Relaxed structures: WMoO6

In WMoO6, every O atom was replaced by S or Se. Each began in the structure of WMoO6, and the atoms and the lattice relaxed within its symmetry.

WMoO6 (P4/mmm), unstable to distortion according to a learned potential, relaxed in LDA (VASP):
{"group": "P4/mmm", "cell": {"a": 3.781, "c": 7.561}, "sites": [["Mo", "1b", 0, 0, 0.5], ["O", "2e", 0, 0.5, 0.5], ["O", "2f", 0, 0.5, 0], ["O", "2g", 0, 0, 0.2508], ["W", "1a", 0, 0, 0]]}

WMoS6 (P4/mmm), unstable to distortion according to a learned potential, relaxed in LDA (VASP):
{"group": "P4/mmm", "cell": {"a": 4.611, "c": 9.23}, "sites": [["Mo", "1b", 0, 0, 0.5], ["S", "2e", 0, 0.5, 0.5], ["S", "2f", 0, 0.5, 0], ["S", "2g", 0, 0, 0.2494], ["W", "1a", 0, 0, 0]]}

WMoSe6 (P4/mmm), unstable to distortion according to a learned potential, relaxed in LDA (VASP):
{"group": "P4/mmm", "cell": {"a": 4.86, "c": 9.727}, "sites": [["Mo", "1b", 0, 0, 0.5], ["Se", "2e", 0, 0.5, 0.5], ["Se", "2f", 0, 0.5, 0], ["Se", "2g", 0, 0, 0.2494], ["W", "1a", 0, 0, 0]]}
